Relaxed structures: Ca3WO6

In Ca3WO6, one O atom in 24 (site 2 of 2) was replaced by S or Br. All runs used one cell of 40 atoms, in which the atoms and the lattice relaxed.

Ca3WO6 (R-3), relaxed in HSE06:
{"group": "R-3", "cell": {"a": 9.354, "c": 10.992}, "sites": [["Ca", "18f", 0.0412, 0.2692, 0.2063], ["O", "18f", 0.0261, 0.1767, 0.8966], ["O", "18f", 0.0286, 0.1848, 0.4043], ["W", "3a", 0, 0, 0], ["W", "3b", 0, 0, 0.5]]}

S substituting for O (site 2 of 2) in Ca3WO6 (R-3), 1 in 24, relaxed in HSE06:
40
Lattice="-4.6842 2.898 -7.4792 -0.0475 5.3444 7.343 4.6277 2.8106 -7.4754" pbc="T T T"
S -0.934 6.889 -10.879
O 1.57 5.226 -10.298
O -0.988 4.098 -10.168
W 0.017 5.385 -9.153
O 0.903 6.871 -8.384
O -1.582 5.84 -8.223
O 0.62 4.012 -8.093
O 3.085 2.967 -6.456
O -3.694 4.103 -6.413
O 0.485 9.622 -6.442
Ca 1.328 7.493 -6.181
Ca -2.345 5.974 -6.054
Ca 0.871 3.308 -5.882
Ca 3.684 5.152 -5.716
Ca -2.437 2.56 -5.079
Ca -1.452 9.288 -5.132
O 1.425 5.435 -5.039
O -1.016 4.361 -4.929
O -0.638 7.066 -4.903
W -0.028 5.584 -3.82
O 0.523 4.101 -2.711
O -1.605 5.744 -2.697
Ca -3.872 6.093 -2.564
O 0.888 6.719 -2.596
Ca 2.353 8.48 -2.458
Ca 1.487 1.923 -2.267
Ca -1.47 3.678 -1.582
Ca 2.208 5.161 -1.414
Ca -0.96 7.59 -1.428
O 3.683 6.923 -1.346
O -3.214 7.996 -1.337
O -0.555 1.491 -1.105
W -4.703 8.208 -0.167
O -1.061 4.327 0.593
O 1.567 5.247 0.766
O -0.636 7.024 0.774
W -0.046 5.498 1.777
O 0.478 3.935 2.753
O -1.659 5.699 2.807
O 0.959 6.704 2.883

S substituting for O (site 2 of 2) in Ca3WO6 (R-3), 1 in 24, relaxed in PBEsol:
40
Lattice="-4.6568 2.8815 -7.427 -0.0514 5.317 7.2955 4.6096 2.7951 -7.4288" pbc="T T T"
S -0.952 6.833 -10.826
O 1.583 5.209 -10.248
O -0.984 4.055 -10.107
W 0.02 5.365 -9.101
O 0.903 6.875 -8.344
O -1.582 5.811 -8.152
O 0.643 3.98 -8.038
O 3.06 2.945 -6.408
O -3.657 4.085 -6.356
O 0.493 9.555 -6.389
Ca 1.33 7.449 -6.142
Ca -2.331 5.949 -5.997
Ca 0.87 3.29 -5.833
Ca 3.675 5.121 -5.705
Ca -2.413 2.538 -5.055
Ca -1.447 9.245 -5.1
O 1.445 5.407 -5.017
O -1.01 4.332 -4.908
O -0.627 7.049 -4.879
W -0.018 5.559 -3.795
O 0.536 4.064 -2.685
O -1.606 5.716 -2.673
O 0.894 6.691 -2.553
Ca -3.859 6.037 -2.537
Ca 2.332 8.445 -2.423
Ca 1.485 1.913 -2.24
Ca -1.462 3.661 -1.585
Ca 2.198 5.127 -1.401
O 3.657 6.872 -1.356
Ca -0.951 7.55 -1.417
O -3.188 7.95 -1.349
O -0.561 1.502 -1.096
W -4.677 8.158 -0.166
O -1.058 4.303 0.571
O 1.581 5.23 0.769
O -0.655 7.008 0.776
W -0.051 5.469 1.774
O 0.477 3.89 2.743
O -1.674 5.657 2.804
O 0.953 6.684 2.884

S substituting for O (site 2 of 2) in Ca3WO6 (R-3), 1 in 24, relaxed in r2SCAN:
40
Lattice="-4.6824 2.9007 -7.4644 -0.0486 5.3402 7.3255 4.627 2.8128 -7.4615" pbc="T T T"
S -0.947 6.87 -10.882
O 1.58 5.233 -10.286
O -0.986 4.084 -10.145
W 0.017 5.391 -9.14
O 0.898 6.901 -8.384
O -1.588 5.843 -8.198
O 0.638 4.016 -8.071
O 3.075 2.96 -6.447
O -3.684 4.106 -6.398
O 0.489 9.616 -6.428
Ca 1.33 7.495 -6.177
Ca -2.347 5.98 -6.034
Ca 0.874 3.31 -5.859
Ca 3.682 5.152 -5.734
Ca -2.429 2.559 -5.073
Ca -1.454 9.294 -5.122
O 1.436 5.442 -5.042
O -1.016 4.364 -4.928
O -0.635 7.081 -4.898
W -0.023 5.591 -3.815
O 0.531 4.093 -2.708
O -1.609 5.745 -2.691
Ca -3.873 6.074 -2.56
O 0.891 6.72 -2.574
Ca 2.343 8.483 -2.441
Ca 1.486 1.923 -2.252
Ca -1.468 3.678 -1.592
Ca 2.21 5.154 -1.41
O 3.679 6.912 -1.36
Ca -0.96 7.587 -1.419
O -3.211 7.994 -1.355
O -0.562 1.504 -1.099
W -4.7 8.199 -0.173
O -1.057 4.331 0.573
O 1.58 5.261 0.771
O -0.655 7.036 0.782
W -0.05 5.497 1.779
O 0.478 3.92 2.746
O -1.673 5.684 2.808
O 0.953 6.709 2.891

Br substituting for O (site 2 of 2) in Ca3WO6 (R-3), 1 in 24, spin-polarized, relaxed in HSE06:
40
Lattice="-4.6939 2.9534 -7.4754 -0.0309 5.3859 7.3035 4.6118 2.8704 -7.4536" pbc="T T T"
Br -0.984 7.082 -11.001
O 1.489 5.28 -10.285
O -1.003 4.232 -10.146
W 0.029 5.396 -9.069
O 0.881 6.942 -8.409
O -1.602 5.984 -8.278
O 0.577 4.101 -7.964
W -0.083 11.135 -7.614
O 3.062 2.97 -6.401
O 0.474 9.679 -6.398
O -3.652 4.167 -6.336
Ca 1.315 7.612 -6.199
Ca -2.346 6.01 -6.059
Ca 3.7 5.256 -6.047
Ca 0.882 3.325 -5.756
Ca -1.468 9.319 -5.191
Ca -2.453 2.587 -5.118
O 1.437 5.531 -5.055
O -1.004 4.418 -4.88
O -0.646 7.134 -4.917
W -0.003 5.683 -3.832
O 0.571 4.194 -2.726
O -1.6 5.846 -2.7
Ca -3.853 6.287 -2.602
O 0.874 6.835 -2.594
Ca 2.436 8.571 -2.439
Ca 1.421 1.942 -2.183
Ca -1.477 3.75 -1.671
O 3.676 6.946 -1.434
Ca -0.975 7.672 -1.426
O -3.217 8.144 -1.386
Ca 2.174 5.297 -1.35
O -0.61 1.613 -1.052
O -1.057 4.466 0.501
O 1.606 5.294 0.802
O -0.586 7.113 0.764
W -0.048 5.552 1.766
O 0.431 3.94 2.676
O -1.64 5.756 2.784
O 0.959 6.737 2.905

Br substituting for O (site 2 of 2) in Ca3WO6 (R-3), 1 in 24, spin-polarized, relaxed in PBEsol:
40
Lattice="-4.6604 2.9224 -7.4085 -0.0488 5.3482 7.257 4.6052 2.8343 -7.4057" pbc="T T T"
O 1.536 5.244 -10.234
O -0.988 4.164 -10.067
W 0.051 5.365 -8.997
O 0.882 6.975 -8.39
O -1.601 5.935 -8.176
O 0.642 4.053 -7.904
W -0.083 11.027 -7.549
O 0.486 9.621 -6.372
O 3.043 2.922 -6.338
O -3.638 4.1 -6.313
Ca 1.322 7.525 -6.167
Ca 3.659 5.208 -5.982
Ca -2.325 5.974 -5.985
Ca 0.881 3.292 -5.695
Ca -2.388 2.544 -5.064
Ca -1.476 9.239 -5.113
O 1.47 5.483 -5.045
O -1.014 4.368 -4.858
O -0.618 7.103 -4.901
W 0.011 5.632 -3.803
Br 3.662 4.068 -3.504
O 0.583 4.122 -2.689
O -1.598 5.808 -2.678
Ca -3.82 6.192 -2.556
O 0.897 6.774 -2.534
Ca 2.363 8.515 -2.438
Ca 1.443 1.915 -2.158
Ca -1.476 3.732 -1.677
O 3.659 6.927 -1.388
Ca -0.954 7.614 -1.409
O -3.19 8.045 -1.361
Ca 2.15 5.226 -1.332
O -0.609 1.545 -1.011
O -1.061 4.404 0.471
O 1.616 5.262 0.806
O -0.619 7.077 0.775
W -0.06 5.497 1.761
O 0.428 3.858 2.667
O -1.683 5.687 2.773
O 0.944 6.687 2.923

Br substituting for O (site 2 of 2) in Ca3WO6 (R-3), 1 in 24, spin-polarized, relaxed in r2SCAN:
40
Lattice="-4.6943 2.9522 -7.457 -0.0326 5.3742 7.2829 4.6145 2.8686 -7.4369" pbc="T T T"
O 1.504 5.282 -10.27
O -0.995 4.218 -10.118
W 0.035 5.399 -9.046
O 0.88 6.978 -8.415
O -1.602 5.983 -8.242
O 0.605 4.104 -7.936
W -0.083 11.115 -7.6
O 3.044 2.95 -6.392
O 0.472 9.674 -6.391
O -3.643 4.154 -6.332
Ca 1.319 7.6 -6.195
Ca 3.69 5.238 -6.057
Ca -2.35 6.01 -6.034
Ca 0.883 3.321 -5.726
Ca -1.477 9.313 -5.172
Ca -2.434 2.579 -5.104
O 1.449 5.533 -5.062
O -1.01 4.414 -4.875
O -0.64 7.144 -4.915
W 0.003 5.685 -3.827
Br 3.695 4.108 -3.537
O 0.58 4.178 -2.724
O -1.601 5.843 -2.694
Ca -3.852 6.253 -2.585
O 0.88 6.83 -2.572
Ca 2.418 8.563 -2.431
Ca 1.428 1.943 -2.171
Ca -1.473 3.746 -1.686
O 3.675 6.939 -1.431
Ca -0.974 7.667 -1.416
O -3.212 8.135 -1.399
Ca 2.173 5.281 -1.346
O -0.613 1.604 -1.048
O -1.055 4.456 0.477
O 1.614 5.291 0.804
O -0.604 7.114 0.771
W -0.054 5.534 1.765
O 0.428 3.912 2.671
O -1.664 5.728 2.777
O 0.951 6.727 2.914
